Cr2AgN (Pmmn)

This crystal was modelled from Cr2AuN (P21/m) by replacing Au by Ag.

Our DFT code relaxed the cell in PBEsol, with our DFT code's soft PAW datasets, plane waves to 420 eV, Gaussian smearing of 0.1 eV. That geometry also served for the hybrid HSE12 (our DFT code) and r2SCAN (VASP). A copy was also relaxed with the machine-learned potential PET-OMat-S.

Computing times, on virtual CPUs of a shared AMD EPYC server
Method | k-points | One run
PBEsol (our DFT code) | 14×10×5 | 2.1 min on 1 CPU
r2SCAN (VASP) | 14×10×5 | not given
HSE12 (our DFT code) | 8×6×3 | 2 min on 4 CPUs
PET-OMat-S | n/a | under 1 s on 1 CPU
PBEsol+DMFT (w2dynamics) | 12×10×4 | not given
One run is the wall time to compute the 8-atom cell from scratch, at fixed geometry with those k-points, plus any analysis of its bands, orbitals and charges, which differs between methods. DMFT's k-points and times are for primitive cells, which can have fewer atoms, and one run covers its bands and all the iterations of its loop.

HSE12 is a refit of the screened hybrid HSE06, with more exact exchange. The density of states is a broadened average over interpolated bands, and can be 20% or more from the value at the Fermi level itself. Bulk Cr2AgN was computed with parallel spins. At its relaxed geometry under PBEsol, the lower of two antiparallel starts ends about 55 meV per magnetic atom lower, so the moment, gap and stability given are not the ground state's.

Property | Method and value
Formation energy (eV/atom) | PBEsol gives −0.153, PET-OMat-S gives −0.110
Spin moment per atom (μB) | PBEsol gives 0.66, HSE12 gives 1.39, r2SCAN gives 0.70
Volume per atom (Å³) | PBEsol gives 11.69, PET-OMat-S gives 12.28
Bulk modulus (GPa) | PET-OMat-S gives 101
Density of states at E_F (states/eV per atom) | PBEsol gives 0.98, r2SCAN gives 0.59
Highest phonon at Γ (cm⁻¹) | PBEsol gives 606, PET-OMat-S gives 557

It has no band gap in PBEsol, and the states at the Fermi level are mainly Cr d. The hybrid HSE06 in our DFT code has no result, as its electronic state failed the program's own checks. Dynamical mean-field theory (PBEsol+DMFT in w2dynamics; U = 5.7 eV and J = 0.7 eV on Cr d; a static U of 6 eV on N p) describes the paramagnet at 600 K. Such results depend on U and J, and some true Mott insulators stay metals. The paramagnet is a bad metal, in which d electrons of Cr scatter too strongly to form quasiparticles, so it has no mass enhancement. It has unscreened d moments of up to 3.0 μB.

At 0 K, PBEsol finds no imaginary vibration at the zone centre.

The crystal is orthorhombic, Pmmn (No. 59, origin choice 1), with a = 2.895 Å, b = 3.852 Å, c = 8.384 Å. Its sites are N 2b (0, 1/2, 0.100); Cr 2a (0, 0, 0.057), 2a (0, 0, 0.752); Ag 2a (0, 0, 0.412).